Relaxed structures: LiPd

Films of LiPd with (110) faces were cut to different thicknesses. Each has the bulk's composition, and bare surfaces. The in-plane lattice was held at the bulk's, and all atoms relaxed.

The (110) surface of LiPd (Pm-3m), 4.2 Å film, relaxed in PBEsol (Quantum ESPRESSO):
4
Lattice="2.9394 0 0 0 4.1569 0 0 0 15.0783" pbc="T T F"
Li 0 2.078 6.136
Pd 1.47 0 6.731
Pd 1.47 2.078 8.347
Li 0 0 8.942

The (110) surface of LiPd (Pm-3m), 6.2 Å film, relaxed in PBEsol (Quantum ESPRESSO):
6
Lattice="2.9394 0 0 0 4.1569 0 0 0 17.1566" pbc="T T F"
Li 0 2.078 6.294
Pd 1.47 0 6.64
Li 0 0 8.578
Pd 1.47 2.078 8.578
Pd 1.47 0 10.517
Li 0 2.078 10.862

The (110) surface of LiPd (Pm-3m), 8.3 Å film, relaxed in PBEsol (Quantum ESPRESSO):
8
Lattice="2.9394 0 0 0 4.1569 0 0 0 19.2348" pbc="T T F"
Li 0 2.078 6.209
Pd 1.47 0 6.675
Pd 1.47 2.078 8.478
Li 0 0 8.693
Li 0 2.078 10.542
Pd 1.47 0 10.757
Pd 1.47 2.078 12.559
Li 0 0 13.026

The (110) surface of LiPd (Pm-3m), 10.4 Å film, relaxed in PBEsol (Quantum ESPRESSO):
10
Lattice="2.9394 0 0 0 4.1569 0 0 0 21.3131" pbc="T T F"
Li 0 2.078 6.242
Pd 1.47 0 6.661
Pd 1.47 2.078 8.528
Li 0 0 8.642
Pd 1.47 0 10.657
Li 0 2.078 10.657
Li 0 0 12.671
Pd 1.47 2.078 12.786
Pd 1.47 0 14.652
Li 0 2.078 15.071
